Relaxed structures: In2GeS

In In2GeS, every In atom was replaced by Sc, Y, Sb or Tl. Each began in the structure of In2GeS, and the atoms and the lattice relaxed within its symmetry.

In2GeS (I-42d), relaxed in BEEF-vdW (VASP):
{"group": "I-42d", "cell": {"a": 6.142, "c": 12.578}, "sites": [["Ge", "4a", 0, 0, 0], ["In", "8d", 0.2433, 0.75, 0.125], ["S", "4b", 0, 0, 0.5]]}

In2GeS (I-42d), relaxed in r2SCAN+SOC (our DFT code):
{"group": "I-42d", "cell": {"a": 6.008, "c": 12.313}, "sites": [["Ge", "4a", 0, 0, 0], ["In", "8d", 0.2419, 0.75, 0.125], ["S", "4b", 0, 0, 0.5]]}

In2GeS (I-42d), relaxed in revPBE0 (our DFT code):
{"group": "I-42d", "cell": {"a": 6.046, "c": 12.383}, "sites": [["Ge", "4a", 0, 0, 0], ["In", "8d", 0.242, 0.75, 0.125], ["S", "4b", 0, 0, 0.5]]}

In2GeS (I-42d), relaxed in optB88-vdW (CP2K):
{"group": "I-42d", "cell": {"a": 6.118, "c": 12.53}, "sites": [["Ge", "4a", 0, 0, 0], ["In", "8d", 0.245, 0.75, 0.125], ["S", "4b", 0, 0, 0.5]]}

Sc2GeS (I-42d), unstable to distortion according to a learned potential, relaxed in PBEsol (our DFT code):
{"group": "I-42d", "cell": {"a": 5.764, "c": 12.385}, "sites": [["Ge", "4a", 0, 0, 0], ["S", "4b", 0, 0, 0.5], ["Sc", "8d", 0.2396, 0.75, 0.625]]}

Sc2GeS (I-42d), unstable to distortion according to a learned potential, relaxed in BEEF-vdW (VASP):
{"group": "I-42d", "cell": {"a": 5.93, "c": 12.379}, "sites": [["Ge", "4a", 0, 0, 0], ["S", "4b", 0, 0, 0.5], ["Sc", "8d", 0.2416, 0.75, 0.625]]}

Sc2GeS (I-42d), unstable to distortion according to a learned potential, relaxed in HSE06 (our DFT code):
{"group": "I-42d", "cell": {"a": 5.874, "c": 12.354}, "sites": [["Ge", "4a", 0, 0, 0], ["S", "4b", 0, 0, 0.5], ["Sc", "8d", 0.2433, 0.75, 0.625]]}

Y2GeS (I-42d), unstable to distortion according to a learned potential, relaxed in PBEsol (our DFT code):
{"group": "I-42d", "cell": {"a": 6.06, "c": 13.291}, "sites": [["Ge", "4a", 0, 0, 0], ["S", "4b", 0, 0, 0.5], ["Y", "8d", 0.2404, 0.75, 0.625]]}

Y2GeS (I-42d), unstable to distortion according to a learned potential, relaxed in BEEF-vdW (VASP):
{"group": "I-42d", "cell": {"a": 6.217, "c": 13.303}, "sites": [["Ge", "4a", 0, 0, 0], ["S", "4b", 0, 0, 0.5], ["Y", "8d", 0.2428, 0.75, 0.625]]}

Y2GeS (I-42d), unstable to distortion according to a learned potential, relaxed in HSE06 (our DFT code):
{"group": "I-42d", "cell": {"a": 6.177, "c": 13.272}, "sites": [["Ge", "4a", 0, 0, 0], ["S", "4b", 0, 0, 0.5], ["Y", "8d", 0.2437, 0.75, 0.625]]}

Sb2GeS (I-42d), unstable to distortion according to a learned potential, relaxed in PBEsol (our DFT code):
{"group": "I-42d", "cell": {"a": 5.376, "c": 15.454}, "sites": [["Ge", "4a", 0, 0, 0], ["S", "4b", 0, 0, 0.5], ["Sb", "8d", 0.2297, 0.75, 0.625]]}

Sb2GeS (I-42d), unstable to distortion according to a learned potential, relaxed in BEEF-vdW (VASP):
{"group": "I-42d", "cell": {"a": 5.702, "c": 15.334}, "sites": [["Ge", "4a", 0, 0, 0], ["S", "4b", 0, 0, 0.5], ["Sb", "8d", 0.2271, 0.75, 0.625]]}

Sb2GeS (I-42d), unstable to distortion according to a learned potential, relaxed in HSE06 (our DFT code):
{"group": "I-42d", "cell": {"a": 5.501, "c": 15.276}, "sites": [["Ge", "4a", 0, 0, 0], ["S", "4b", 0, 0, 0.5], ["Sb", "8d", 0.2267, 0.75, 0.625]]}

Tl2GeS (I-42d), relaxed in PBEsol (our DFT code):
{"group": "I-42d", "cell": {"a": 6.14, "c": 12.652}, "sites": [["Ge", "4a", 0, 0, 0], ["S", "4b", 0, 0, 0.5], ["Tl", "8d", 0.2412, 0.75, 0.125]]}

Tl2GeS (I-42d), relaxed in BEEF-vdW (VASP):
{"group": "I-42d", "cell": {"a": 6.363, "c": 13.112}, "sites": [["Ge", "4a", 0, 0, 0], ["S", "4b", 0, 0, 0.5], ["Tl", "8d", 0.2429, 0.75, 0.125]]}

Tl2GeS (I-42d), relaxed in r2SCAN+SOC (our DFT code):
{"group": "I-42d", "cell": {"a": 6.139, "c": 12.7}, "sites": [["Ge", "4a", 0, 0, 0], ["S", "4b", 0, 0, 0.5], ["Tl", "8d", 0.2373, 0.75, 0.125]]}

Tl2GeS (I-42d), relaxed in revPBE0 (our DFT code):
{"group": "I-42d", "cell": {"a": 6.208, "c": 12.787}, "sites": [["Ge", "4a", 0, 0, 0], ["S", "4b", 0, 0, 0.5], ["Tl", "8d", 0.2385, 0.75, 0.125]]}

Tl2GeS (I-42d), relaxed in HSE06 (our DFT code):
{"group": "I-42d", "cell": {"a": 6.164, "c": 12.727}, "sites": [["Ge", "4a", 0, 0, 0], ["S", "4b", 0, 0, 0.5], ["Tl", "8d", 0.2389, 0.75, 0.125]]}

Tl2GeS (I-42d), relaxed in optB88-vdW (CP2K):
{"group": "I-42d", "cell": {"a": 6.323, "c": 13.036}, "sites": [["Ge", "4a", 0, 0, 0], ["S", "4b", 0, 0, 0.5], ["Tl", "8d", 0.244, 0.75, 0.125]]}

Y2GeS (I-42d), held on the lattice of In2GeS, relaxed in r2SCAN (our DFT code):
{"group": "I-42d", "cell": {"a": 6.01, "c": 12.317}, "sites": [["Ge", "4a", 0, 0, 0], ["S", "4b", 0, 0, 0.5], ["Y", "8d", 0.2425, 0.75, 0.625]]}

Y2GeS (I-42d), held on the lattice of In2GeS, relaxed in PBEsol (our DFT code):
{"group": "I-42d", "cell": {"a": 5.989, "c": 12.248}, "sites": [["Ge", "4a", 0, 0, 0], ["S", "4b", 0, 0, 0.5], ["Y", "8d", 0.2395, 0.75, 0.625]]}

Y2GeS (I-42d), held on the lattice of In2GeS, relaxed in BEEF-vdW (VASP):
{"group": "I-42d", "cell": {"a": 6.143, "c": 12.577}, "sites": [["Ge", "4a", 0, 0, 0], ["S", "4b", 0, 0, 0.5], ["Y", "8d", 0.2417, 0.75, 0.625]]}

Y2GeS (I-42d), held on the lattice of In2GeS, relaxed in HSE06 (our DFT code):
{"group": "I-42d", "cell": {"a": 6.017, "c": 12.32}, "sites": [["Ge", "4a", 0, 0, 0], ["S", "4b", 0, 0, 0.5], ["Y", "8d", 0.2418, 0.75, 0.625]]}
